Relaxed structures: WMoTe4

Biaxial strain was applied to a sheet of WMoTe4 in its plane. Positive strain is tensile. Only the atoms relaxed in the strained cells.

A sheet of WMoTe4, -1.2% biaxial strain in its plane, relaxed in PBEsol (GPAW):
6
Lattice="3.4443 0 0 0 5.9671 0 0 0 16.6401" pbc="T T F"
Te 0 1.982 6.498
Te 1.722 4.977 6.497
Mo 1.722 0.995 8.32
W 0 3.974 8.32
Te 0 1.982 10.143
Te 1.722 4.977 10.144

A sheet of WMoTe4, +1.2% biaxial strain in its plane, relaxed in PBEsol (GPAW):
6
Lattice="3.528 0 0 0 6.1121 0 0 0 16.6401" pbc="T T F"
Te 0 2.032 6.531
Te 1.764 5.096 6.531
Mo 1.764 1.02 8.32
W 0 4.07 8.32
Te 0 2.032 10.11
Te 1.764 5.096 10.11

A sheet of WMoTe4, +2.4% biaxial strain in its plane, relaxed in PBEsol (GPAW):
6
Lattice="3.5698 0 0 0 6.1846 0 0 0 16.6401" pbc="T T F"
Te 0 2.057 6.547
Te 1.785 5.156 6.547
Mo 1.785 1.032 8.32
W 0 4.118 8.32
Te 0 2.057 10.094
Te 1.785 5.156 10.094
